BaPbSe2 (P4/mmm)

BaPbSe2 was modelled from SrPbSe2 (P4/mmm) by replacing Sr by Ba.

How was it computed?
The geometry is from r2SCAN (our DFT code, 500 eV cutoff) under symmetry constraints. Single-point runs followed with the hybrid HSE06 (VASP). Values from PBEsol (our DFT code) follow a separate relaxation.

Computing times, on virtual CPUs of a shared AMD EPYC server
Method | k-points | One run
r2SCAN (our DFT code) | 7×7×5 | 39 s on 1 CPU
PBEsol (our DFT code) | 7×7×5 | 27 s on 1 CPU
TASK (GPAW) | 7×7×5 | not given
rSCAN (VASP) | 7×7×5 | not given
HSE06 (VASP) | 4×4×3 | not given
HSEsol (our DFT code) | 4×4×3 | 41 s on 1 CPU
RPA@r2SCAN (VASP) | n/a | not given
One run is the wall time to compute the 4-atom cell from scratch, at fixed geometry with those k-points, plus any analysis of its bands, orbitals and charges, which differs between methods. The RPA's time for a cell covers about twenty starts of its program, on the primitive cell and several k-meshes, which count as one run.

A machine-learned potential finds that this structure, once disturbed, distorts and gains at least 20 meV per atom. Spin-orbit coupling is left out of the properties listed below, though the crystal holds Pb.

What does the calculation predict?
Band gap (eV): r2SCAN gives 1.39, HSE06 gives 1.59, PBEsol gives 0.98
Formation energy (eV/atom): r2SCAN gives −1.508, PBEsol gives −1.284
Volume per atom (Å³): r2SCAN gives 33.13, PBEsol gives 31.78
Bulk modulus (GPa): PBEsol gives 46
Harmonic-mean electron mass (m_e): r2SCAN gives 0.182, PBEsol gives 0.153
Harmonic-mean hole mass (m_e): r2SCAN gives 0.22

In r2SCAN the gap is direct; the valence edge is mainly Se p and Pb s; the conduction edge is mainly Pb p. TASK in the program GPAW disagrees on the band gap, giving 2.04 eV. The cohesive energies that follow leave out zero-point motion and spin-orbit coupling. Auxiliary-field quantum Monte Carlo (AFQMC, in our DFT code with VASP) gives a cohesive energy of 4.07 ± 0.12 eV/atom at the r2SCAN geometry, while PBEsol gives 4.14, r2SCAN gives 3.98, Hartree-Fock gives 2.46 and the RPA on Hartree-Fock's orbitals gives 3.72.

What is known of its stability?
At 0 K, r2SCAN finds it unstable, with imaginary vibration at the zone centre (down to 72i cm⁻¹). The RPA's numerical error is about 5 meV per atom in a crystal with a clear gap and 15 in one without, or at times three times that, so it doesn't resolve smaller differences. In RPA@r2SCAN (VASP), at the r2SCAN geometry, this crystal's formation energy from the elements is −1.469 eV/atom.

Where are the atoms?
data_BaPbSe2
_symmetry_space_group_name_H-M 'P4/mmm'
_symmetry_Int_Tables_number 123
_cell_length_a 4.548
_cell_length_b 4.548
_cell_length_c 6.408
_cell_angle_alpha 90
_cell_angle_beta 90
_cell_angle_gamma 90
loop_
_atom_site_label
_atom_site_fract_x
_atom_site_fract_y
_atom_site_fract_z
Se1 0 0 0.5
Se2 0.5 0.5 0
Ba1 0 0 0
Pb1 0.5 0.5 0.5

Ba has 6 Se at 3.20 to 3.22 Å; Pb has 6 Se at 3.20 to 3.22 Å.